Crystal record: Mg4Cl5F3 (P-43m)

Mg4Cl5F3 was built from CaF2 (Fm-3m) by replacing 62.5% of the F by Cl in an ordered pattern, then replacing Ca by Mg.

Method
VASP relaxed the cell in r2SCAN, with PBE PAW potentials (F, Mg, Cl), a 520 eV cutoff, Gaussian smearing of 0.02 eV. That geometry also served for the hybrid HSE06@PBE (GPAW). A copy was also relaxed with PBEsol (GPAW) and the machine-learned potential PET-MAD-S 1.6.

Computing times, on virtual CPUs of a shared Intel Xeon server
Method | k-points | One run
r2SCAN (VASP) | 4×4×4 | not given
r2SCAN (GPAW) | 4×4×4 | 6.5 min on 8 CPUs
PBEsol (GPAW) | 4×4×4 | 1.9 min on 2 CPUs
HSE06@PBE (GPAW) | 3×3×3 | 79 s on 4 CPUs
PET-MAD-S 1.6 | n/a | under 1 s on 1 CPU
One run is the wall time to compute the 12-atom cell from scratch, at fixed geometry with those k-points, plus any analysis of its bands, orbitals and charges, which differs between methods.

A machine-learned potential finds that this structure, once disturbed, distorts and gains at least 302 meV per atom.

Structure
The crystal is cubic, P-43m (No. 215), with a = 5.875 Å. Its sites are Cl 1b (1/2, 1/2, 1/2), 3d (0, 0, 1/2), 1a (0, 0, 0); F 3c (0, 1/2, 1/2); Mg 4e (0.256, 0.256, 0.744). Mg has 5 Cl at 2.48 to 2.61 and 3 F at 2.52 Å.

Properties
Property | Method and value
Band gap (eV) | r2SCAN gives 4.29, HSE06@PBE gives 4.85, PBEsol gives 3.41
Formation energy (eV/atom) | r2SCAN gives −2.303, PBEsol gives −2.109, PET-MAD-S 1.6 gives −2.301
Volume per atom (Å³) | r2SCAN gives 16.90, PBEsol gives 16.81, PET-MAD-S 1.6 gives 16.99
Harmonic-mean electron mass (m_e) | r2SCAN gives 0.379, PBEsol gives 0.358

In r2SCAN the gap is direct; the valence edge is mainly Cl p; the conduction edge is mainly Mg s and Cl s.

Stability
At 0 K, PET-MAD-S 1.6 finds it unstable, with imaginary vibration at the zone centre (down to 196i cm⁻¹).